Computed properties of AuAgC4N4 (P2/c)

The starting structure is a calculated one from the Materials Cloud three-dimensional crystals database, as copied in the data set Massive Atomic Diversity.

We optimised the atoms and lattice with plane-wave PBEsol in VASP, keeping the symmetry. We then ran the hybrid HSE06 (Quantum ESPRESSO) on the result. For comparison we relaxed it with the machine-learned potential PET-OMAD-S.

Computing times, on virtual CPUs of a shared Intel Xeon server
Method | k-points | One run
PBEsol (VASP) | 4×4×2 | not given
r2SCAN (GPAW) | 4×4×2 | 85 min on 8 CPUs
HSE06 (Quantum ESPRESSO) | 2×2×1 | not given
DD-r2SCANH (VASP) | 2×2×1 | not given
PET-OMAD-S | n/a | under 1 s on 1 CPU
One run is the wall time to compute the 20-atom cell from scratch, at fixed geometry with those k-points, plus any analysis of its bands, orbitals and charges, which differs between methods. One run of DD-r2SCANH (VASP) leaves out the run for its permittivity.

The HSE06 k-mesh misses a band edge, which was reached by a step of 0.10 eV along the PBEsol bands. The formation energy's elemental references include diamond-cubic C.

Property | Method and value
Band gap (eV) | PBEsol gives 2.57, HSE06 gives 3.90
Formation energy (eV/atom) | PBEsol gives 0.586, PET-OMAD-S gives 0.590
Volume per atom (Å³) | PBEsol gives 19.58, PET-OMAD-S gives 19.25
Bulk modulus (GPa) | PET-OMAD-S gives 20

In PBEsol the gap is indirect; the valence edge is mainly Ag d. In GPAW, PBEsol gives a formation energy of 0.635 eV/atom. The hybrid DD-r2SCANH in the program VASP disagrees on the band gap, giving 5.33 eV. LMBJ in the program VASP has no result, as it failed a test of convergence.

At 0 K, PET-OMAD-S finds no imaginary vibration in a supercell of 80 atoms. In PBEsol it is unstable against its elements.

data_AuAgC4N4
_symmetry_space_group_name_H-M 'P2/c'
_symmetry_Int_Tables_number 13
_cell_length_a 5.854
_cell_length_b 5.453
_cell_length_c 12.969
_cell_angle_alpha 90
_cell_angle_beta 108.91
_cell_angle_gamma 90
loop_
_atom_site_label
_atom_site_fract_x
_atom_site_fract_y
_atom_site_fract_z
C1 0.3026 0.5613 0.0961
C2 0.6567 0.2141 0.0898
N1 0.1863 0.6045 0.1517
N2 0.2517 0.0429 0.36
Ag1 0 0.2217 0.75
Au1 0.5 0.5 0